Tetragonal Ga8P7Sb from first principles

This crystal was built from In8As7Sb (I-42m; itself made from InAs by substitution) by replacing In by Ga, then replacing As by P.

VASP relaxed the cell in r2SCAN, with PBE PAW potentials (P, Ga_d, Sb), a 520 eV cutoff, Gaussian smearing of 0.1 eV. That geometry also served for the hybrid HSE06 (VASP). A copy was also relaxed with PBEsol (VASP) and the machine-learned potential PET-OMat-S.

Computing times, on virtual CPUs of a shared Intel Xeon server
Method | k-points | One run
r2SCAN (VASP) | 5×5×5 | not given
PBEsol (VASP) | 5×5×5 | not given
GLLB-SC (GPAW) | 5×5×5 | 5.4 min on 2 CPUs
TASK (VASP) | 5×5×5 | not given
M06 (VASP) | 3×3×3 | not given
HSE06 (VASP) | 6×6×6 | not given
PET-OMat-S | n/a | 1 s on 1 CPU
One run is the wall time to compute the 16-atom cell from scratch, at fixed geometry with those k-points, plus any analysis of its bands, orbitals and charges, which differs between methods. HSE06 (VASP) takes its exact exchange from every second k-point along each axis.

Spin-orbit coupling is left out of the properties listed below, though the crystal holds Sb. The formation energy's elemental references include orthorhombic P.

Property | Method and value
Band gap (eV) | r2SCAN gives 1.50, HSE06 gives 1.89, PBEsol gives 1.11
Formation energy (eV/atom) | r2SCAN gives −0.454, PBEsol gives −0.343, PET-OMat-S gives −0.358
Volume per atom (Å³) | r2SCAN gives 21.18, PBEsol gives 21.01, PET-OMat-S gives 21.86
Bulk modulus (GPa) | PET-OMat-S gives 69
Harmonic-mean electron mass (m_e) | r2SCAN gives 0.350, PBEsol gives 0.150
Harmonic-mean hole mass (m_e) | r2SCAN gives 0.22, PBEsol gives 0.19

At 0 K, PET-OMat-S finds no imaginary vibration in a supercell of 64 atoms.

{"space_group": "I-42m (No. 121)", "abc_angstrom": [5.537, 5.537, 22.111], "angles": [90, 90, 90], "sites": [["P", "8h", 0, 0.5, 0.1284], ["P", "4e", 0, 0, 0.2476], ["P", "2a", 0, 0, 0], ["Ga", "8i", 0.244, 0.244, 0.3107], ["Ga", "8i", 0.2341, 0.2341, 0.0675], ["Sb", "2b", 0, 0, 0.5]]}